Trigonal Ca2MgSe3 from first principles

This crystal was modelled from Ca2MgS3 (P-3m1) by replacing S by Se.

The geometry is from r2SCAN (VASP, 450 eV cutoff) under symmetry constraints. Single-point runs followed with G0W0@LDA (ABINIT).

Computing times, on virtual CPUs of a shared Intel Xeon server
Method | k-points | One run
r2SCAN (VASP) | 8×8×3 | not given
HLE17 (VASP) | 8×8×3 | not given
GLLB-SC (GPAW) | 8×8×3 | 2.8 min on 2 CPUs
PBE0-1/3 (VASP) | 4×4×2 | not given
HSE06 (VASP) | 4×4×2 | not given
G0W0@LDA (ABINIT) | 4×4×1 | not given
evGW0@r2SCAN (VASP) | 4×4×2 | not given
One run is the wall time to compute the 6-atom cell from scratch, at fixed geometry with those k-points, plus any analysis of its bands, orbitals and charges, which differs between methods.

The G0W0@LDA gap is rough, as its k-mesh is coarse. For the thermal conductivity, force constants were fitted to randomly displaced supercells, with k-meshes of their own, for the phonons' Boltzmann equation with three-phonon, four-phonon and isotope scattering. The crystal is perfect, ordered and at its 0 K volume, and conduction and scattering by electrons are left out. With r2SCAN or PBEsol, half of about 90 measured crystals came within a fifth and nine in ten within a factor of 2, not counting the softest and most anharmonic, for which no value is given. Heat that tunnels between modes is added, by Wigner's formula. Where no program gave Born charges under r2SCAN, PBEsol's were used, which in eleven tests changed a value by up to 4%. A random alloy can conduct several times less than an ordered one, and tens of times less if its masses differ widely. A learned potential lacks long-range dipole forces, and is typically 10 to 25% from DFT.

The crystal is trigonal (P-3m1). Its primitive cell in JSON:
{"lattice_angstrom": [[4.0892, 0.0, 0.0], [-2.0446, 3.5413, 0.0], [0.0, 0.0, 10.0291]], "species": ["Mg", "Se", "Se", "Se", "Ca", "Ca"], "fractional": [[0.0, 0.0, 0.0], [0.0, 0.0, 0.5], [0.3333, 0.6667, 0.8506], [0.6667, 0.3333, 0.1494], [0.3333, 0.6667, 0.3256], [0.6667, 0.3333, 0.6744]]}

Method | Band gap (eV) | Formation energy (eV/atom) | Volume per atom (Å³) | Mean lattice thermal conductivity at 300 K (W/(m K))
r2SCAN | 2.68 | −2.012 | 24.21 | 5.56
G0W0@LDA | 3.54 | n/a | n/a | n/a

In r2SCAN the gap is indirect; the valence edge is mainly Se p; the conduction edge is mainly Ca d. The self-consistent evGW0@r2SCAN in the program VASP gives a band gap of 4.15 eV.

At 0 K, r2SCAN finds no imaginary vibration at the zone centre.